Tetragonal Al2SnTe from first principles

This crystal was derived from Al2SiTe (I-42d) by replacing Si by Sn.

Method
We optimised the atoms and lattice with plane-wave HSE06 in VASP, keeping the symmetry. We then ran MS2 (GPAW) on the result. For comparison we relaxed it with r2SCAN (VASP) and the machine-learned potential SevenNet-0.

Computing times, on virtual CPUs of a shared Intel Xeon server
Method | k-points | One run
HSE06 (VASP) | 2×2×2 | not given
r2SCAN (VASP) | 6×6×6 | not given
MS2 (GPAW) | 6×6×6 | 10 min on 2 CPUs
TASK (GPAW) | 6×6×6 | 4 min on 2 CPUs
DD-r2SCANH (VASP) | 3×3×3 | not given
SevenNet-0 | n/a | under 1 s on 1 CPU
One run is the wall time to compute the 8-atom cell from scratch, at fixed geometry with those k-points, plus any analysis of its bands, orbitals and charges, which differs between methods. One run of DD-r2SCANH (VASP) leaves out the run for its permittivity. Semilocal runs correct the energies, forces and stresses of HSE06 (VASP) for a coarse k-mesh, and a single run's time leaves them out.

Spin-orbit coupling is left out of the properties listed below, though the crystal holds Te. The HSE06 k-mesh is coarse, which can put its gap about 0.1 eV off.

Structure
The crystal is tetragonal (I-42d). Its primitive cell in fractional coordinates:
a, b, c = 7.651, 7.651, 7.651 Å; α, β, γ = 132.08°, 132.08°, 70.11°
Al 0.6411 0.625 0.5161
Al 0.375 0.8911 0.0161
Al 0.1089 0.125 0.4839
Al 0.875 0.3589 0.9839
Sn 0.75 0.25 0.5
Sn 0 0 0
Te 0.25 0.75 0.5
Te 0.5 0.5 0

Properties
Property | Method and value
Band gap (eV) | HSE06 gives 1.68, r2SCAN gives 1.39, MS2 gives 1.41
Formation energy (eV/atom) | HSE06 gives −0.184, r2SCAN gives −0.160, SevenNet-0 gives −0.113
Volume per atom (Å³) | HSE06 gives 30.24, r2SCAN gives 30.30, SevenNet-0 gives 31.22
Bulk modulus (GPa) | HSE06 gives 47, r2SCAN gives 47, SevenNet-0 gives 40
Shear modulus (GPa) | HSE06 gives 26, r2SCAN gives 26, SevenNet-0 gives 12
Debye temperature from elasticity (K) | HSE06 gives 269, r2SCAN gives 269, SevenNet-0 gives 183

In HSE06 the gap is indirect; the valence edge is mainly Sn p and Te p. Local-orbital LDA in the program GPAW disagrees on the band gap, giving 0.94 eV.

Stability
At 0 K, PBEsol in the program VASP finds no imaginary vibration at the zone centre.